Relaxed structures: Cd8SeTe7

The amount of Cl in Cd8SeTe7 was varied, by putting it in place of one Te atom (site 5 of 7) in cells of 64 and 16 atoms. In each cell the atoms and the lattice relaxed.

Cd8SeTe7 (R3m), relaxed in HISS:
{"group": "R3m", "cell": {"a": 4.58, "c": 89.699}, "sites": [["Cd", "3a", 0, 0, 0.1259], ["Cd", "3a", 0, 0, 0.248], ["Cd", "3a", 0, 0, 0.3747], ["Cd", "3a", 0, 0, 0.5015], ["Cd", "3a", 0, 0, 0.6235], ["Cd", "3a", 0, 0, 0.7503], ["Cd", "3a", 0, 0, 0.8771], ["Cd", "3a", 0, 0, 0.9991], ["Se", "3a", 0, 0, 0.2184], ["Te", "3a", 0, 0, 0.0944], ["Te", "3a", 0, 0, 0.3432], ["Te", "3a", 0, 0, 0.47], ["Te", "3a", 0, 0, 0.592], ["Te", "3a", 0, 0, 0.7188], ["Te", "3a", 0, 0, 0.8455], ["Te", "3a", 0, 0, 0.9676]]}

Cl substituting for Te (site 5 of 7) in Cd8SeTe7 (R3m), 3.57% Cl, relaxed in r2SCAN:
{"group": "R3m", "cell": {"a": 9.205, "c": 90.08}, "sites": [["Cd", "3a", 0, 0, 0.1262], ["Cd", "3a", 0, 0, 0.2478], ["Cd", "3a", 0, 0, 0.3752], ["Cd", "3a", 0, 0, 0.5019], ["Cd", "3a", 0, 0, 0.6234], ["Cd", "3a", 0, 0, 0.7499], ["Cd", "3a", 0, 0, 0.8772], ["Cd", "3a", 0, 0, 0.9989], ["Cd", "9b", 0, 0.5, 0.2477], ["Cd", "9b", 0.0001, 0.5001, 0.8774], ["Cd", "9b", 0.0016, 0.5008, 0.999], ["Cd", "9b", 0.0018, 0.5009, 0.126], ["Cd", "9b", 0.1667, 0.3333, 0.0838], ["Cd", "9b", 0.1667, 0.3335, 0.7078], ["Cd", "9b", 0.1668, 0.3335, 0.9566], ["Cd", "9b", 0.1671, 0.3342, 0.8348], ["Cl", "3a", 0, 0, 0.0951], ["Se", "3a", 0, 0, 0.2183], ["Se", "9b", 0.1668, 0.3336, 0.5515], ["Te", "3a", 0, 0, 0.3436], ["Te", "3a", 0, 0, 0.4702], ["Te", "3a", 0, 0, 0.5919], ["Te", "3a", 0, 0, 0.7186], ["Te", "3a", 0, 0, 0.8453], ["Te", "3a", 0, 0, 0.9675], ["Te", "9b", 0.0001, 0.5001, 0.5919], ["Te", "9b", 0.0002, 0.5001, 0.9676], ["Te", "9b", 0.0006, 0.5003, 0.8456], ["Te", "9b", 0.0034, 0.5017, 0.7192], ["Te", "9b", 0.1667, 0.3334, 0.6764], ["Te", "9b", 0.1669, 0.3338, 0.803], ["Te", "9b", 0.1676, 0.3352, 0.4279]]}

Cl substituting for Te (site 5 of 7) in Cd8SeTe7 (R3m), 3.57% Cl, relaxed in PBEsol:
{"group": "R3m", "cell": {"a": 9.112, "c": 89.142}, "sites": [["Cd", "3a", 0, 0, 0.0011], ["Cd", "3a", 0, 0, 0.1229], ["Cd", "3a", 0, 0, 0.2501], ["Cd", "3a", 0, 0, 0.3766], ["Cd", "3a", 0, 0, 0.4981], ["Cd", "3a", 0, 0, 0.6247], ["Cd", "3a", 0, 0, 0.7522], ["Cd", "3a", 0, 0, 0.8741], ["Cd", "9b", 0, 0.5, 0.6256], ["Cd", "9b", 0.0002, 0.5001, 0.3767], ["Cd", "9b", 0.0006, 0.5003, 0.2495], ["Cd", "9b", 0.0011, 0.5006, 0.4985], ["Cd", "9b", 0.1667, 0.3334, 0.0856], ["Cd", "9b", 0.1667, 0.3334, 0.4559], ["Cd", "9b", 0.1675, 0.3349, 0.2073], ["Cd", "9b", 0.1676, 0.3352, 0.3343], ["Cl", "3a", 0, 0, 0.9051], ["Se", "3a", 0, 0, 0.7817], ["Se", "9b", 0.0003, 0.5002, 0.7818], ["Te", "3a", 0, 0, 0.0325], ["Te", "3a", 0, 0, 0.1548], ["Te", "3a", 0, 0, 0.2814], ["Te", "3a", 0, 0, 0.408], ["Te", "3a", 0, 0, 0.5298], ["Te", "3a", 0, 0, 0.6563], ["Te", "9b", 0, 0.5, 0.6569], ["Te", "9b", 0.0008, 0.5004, 0.5303], ["Te", "9b", 0.0023, 0.5011, 0.9054], ["Te", "9b", 0.1667, 0.3335, 0.7414], ["Te", "9b", 0.1668, 0.3336, 0.3657], ["Te", "9b", 0.167, 0.334, 0.4878], ["Te", "9b", 0.1685, 0.337, 0.6142]]}

Cl substituting for Te (site 5 of 7) in Cd8SeTe7 (R3m), 3.57% Cl, relaxed in HSE06:
{"group": "R3m", "cell": {"a": 9.214, "c": 90.243}, "sites": [["Cd", "3a", 0, 0, 0.0011], ["Cd", "3a", 0, 0, 0.1228], ["Cd", "3a", 0, 0, 0.2501], ["Cd", "3a", 0, 0, 0.3766], ["Cd", "3a", 0, 0, 0.4981], ["Cd", "3a", 0, 0, 0.625], ["Cd", "3a", 0, 0, 0.7521], ["Cd", "3a", 0, 0, 0.8737], ["Cd", "9b", 0, 0.5, 0.6256], ["Cd", "9b", 0.0001, 0.5001, 0.3766], ["Cd", "9b", 0.0007, 0.5003, 0.4985], ["Cd", "9b", 0.0024, 0.5012, 0.2496], ["Cd", "9b", 0.1667, 0.3334, 0.0855], ["Cd", "9b", 0.1667, 0.3334, 0.456], ["Cd", "9b", 0.1673, 0.3346, 0.3344], ["Cd", "9b", 0.1676, 0.3351, 0.2073], ["Cl", "3a", 0, 0, 0.9051], ["Se", "3a", 0, 0, 0.7816], ["Se", "9b", 0.0001, 0.5001, 0.7817], ["Te", "3a", 0, 0, 0.0324], ["Te", "3a", 0, 0, 0.1547], ["Te", "3a", 0, 0, 0.2814], ["Te", "3a", 0, 0, 0.408], ["Te", "3a", 0, 0, 0.5298], ["Te", "3a", 0, 0, 0.6565], ["Te", "9b", 0.0001, 0.5, 0.6569], ["Te", "9b", 0.0002, 0.5001, 0.5303], ["Te", "9b", 0.0022, 0.5011, 0.9054], ["Te", "9b", 0.1667, 0.3334, 0.7413], ["Te", "9b", 0.1667, 0.3335, 0.3657], ["Te", "9b", 0.167, 0.3339, 0.4878], ["Te", "9b", 0.1682, 0.3363, 0.6142]]}

Cl substituting for Te (site 5 of 7) in Cd8SeTe7 (R3m), 14.3% Cl, spin-polarized, relaxed in r2SCAN:
16
Lattice="2.3051 3.9925 0 -2.3051 3.9925 0 0 -2.6617 29.7622" pbc="T T T"
Cd 0 0 0.059
Te 0 0 2.901
Cd 0 2.662 3.862
Te 0 2.662 6.705
Cd 0 5.323 7.662
Se 0 5.323 10.333
Cd 0 0 10.992
Te 0 0 13.87
Cd 0 2.662 14.805
Te 0 2.662 17.683
Cd 0 5.323 18.577
Cl 0 5.323 21.2
Cd 0 0 22.122
Te 0 0 25.017
Cd 0 2.662 26.013
Te 0 2.662 28.856

Cl substituting for Te (site 5 of 7) in Cd8SeTe7 (R3m), 14.3% Cl, spin-polarized, relaxed in PBEsol:
16
Lattice="2.2817 3.952 0 -2.2817 3.952 0 0 -2.6347 29.4475" pbc="T T T"
Cd 0 0 0.052
Te 0 0 2.863
Cd 0 2.635 3.816
Te 0 2.635 6.627
Cd 0 5.269 7.577
Se 0 5.269 10.224
Cd 0 0 10.881
Te 0 0 13.727
Cd 0 2.635 14.658
Te 0 2.635 17.498
Cd 0 5.269 18.391
Cl 0 5.269 20.998
Cd 0 0 21.889
Te 0 0 24.746
Cd 0 2.635 25.731
Te 0 2.635 28.542
